Relaxed structures: Ca2ZrSnS6

Films of Ca2ZrSnS6 with (010) faces were cut to different thicknesses. Each has the bulk's composition, and bare surfaces. Indices refer to the conventional cell of the ordered crystal (P21/c). The in-plane lattice was held at the bulk's, and all atoms relaxed.

The (010) surface of Ca2ZrSnS6 (P21/c), 3.5 Å film, relaxed in PBEsol (VASP):
10
Lattice="6.5071 -0.0016 0 -0.0922 9.5102 0 0 0 15.6392" pbc="T T F"
S 1.041 9.437 6.615
S 1.071 4.764 6.921
S 3.593 2.299 6.957
Ca 6.265 2.196 7.545
Zr 3.254 -0.001 7.82
Sn 3.207 4.754 7.82
Ca 0.15 7.313 8.094
S 5.344 4.745 8.718
S 2.822 7.209 8.683
S 5.374 0.072 9.024

The (010) surface of Ca2ZrSnS6 (P21/c), 7.0 Å film, relaxed in PBEsol (VASP):
20
Lattice="6.5071 -0.0016 0 -0.0922 9.5102 0 0 0 19.1372" pbc="T T F"
S 1.111 4.484 6.489
S 0.971 0.339 6.751
Ca 0.199 7.148 7.317
S 4.046 2.338 7.495
S 2.825 7.19 7.795
Zr 2.938 0.176 8.042
Sn 2.951 4.558 7.974
Ca 0.126 2.501 8.412
S 5.286 5.222 8.86
S 5.16 8.832 9.019
S 1.953 4.078 10.119
S 2.079 0.468 10.277
Ca 3.334 7.256 10.725
Zr 6.146 4.93 11.096
Sn 6.158 9.313 11.163
S 6.125 2.434 11.343
S 0.746 7.093 11.643
Ca 3.498 2.393 11.82
S 4.178 5.093 12.386
S 4.319 9.239 12.648

The (010) surface of Ca2ZrSnS6 (P21/c), 10.5 Å film, relaxed in PBEsol (VASP):
30
Lattice="6.5071 -0.0016 0 -0.0922 9.5102 0 0 0 22.6352" pbc="T T F"
S 1.069 0.304 6.737
S 1.151 4.489 6.651
S 4.22 2.341 7.197
Ca 0.304 7.16 7.562
S 3.037 7.206 7.644
Zr 3.103 0.21 7.923
Sn 3.144 4.462 7.92
Ca 0.175 2.39 8.454
S 5.308 5.236 9.065
S 5.257 8.908 9.196
S 2.177 0.694 10.09
S 2.085 4.12 10.137
Ca 3.448 7.087 10.452
S 5.594 2.396 11.194
Sn 0 0 11.318
Zr -0.046 4.755 11.318
S 0.821 7.112 11.441
Ca 2.967 2.422 12.183
S 4.33 5.388 12.499
S 4.238 8.814 12.545
S 1.158 0.601 13.439
S 1.107 4.272 13.57
Ca 6.24 7.118 14.181
Sn 3.271 5.046 14.715
Zr 3.312 9.298 14.712
S 3.377 2.303 14.991
Ca 6.111 2.349 15.073
S 2.195 7.167 15.438
S 5.346 9.204 15.898
S 5.264 5.02 15.984

The (010) surface of Ca2ZrSnS6 (P21/c), 14.0 Å film, relaxed in PBEsol (VASP):
40
Lattice="6.5071 -0.0016 0 -0.0922 9.5102 0 0 0 26.1332" pbc="T T F"
S 1.117 4.507 6.606
S 0.999 0.266 6.763
S 4.117 2.332 7.211
Ca 0.24 7.131 7.577
S 2.954 7.188 7.712
Sn 3.079 4.484 7.938
Zr 3.03 0.202 7.967
Ca 0.133 2.456 8.346
S 5.249 5.225 9.08
S 5.148 8.834 9.182
S 2.107 0.721 10.131
S 2.051 4.194 10.163
Ca 3.411 7.044 10.562
S 5.519 2.397 10.952
Sn 6.394 0.052 11.247
Zr 6.372 4.729 11.35
S 0.725 7.136 11.371
Ca 3.024 2.474 12.142
S 4.247 8.855 12.626
S 4.325 5.35 12.655
S 1.118 0.595 13.478
S 1.039 4.101 13.507
Ca 6.232 7.228 13.991
S 4.025 2.38 14.763
Zr 3.073 9.484 14.783
Sn 3.094 4.808 14.886
S 2.219 7.152 15.181
Ca 0.204 2.29 15.571
S 5.314 5.475 16.003
S 5.258 8.948 15.97
S 1.941 4.08 16.951
S 2.042 0.47 17.053
Ca 3.34 7.21 17.787
Zr 6.237 4.956 18.166
Sn 6.287 9.238 18.195
S 6.254 2.432 18.421
Ca 3.54 2.376 18.556
S 0.817 7.088 18.923
S 4.206 5.02 19.37
S 4.325 9.261 19.527
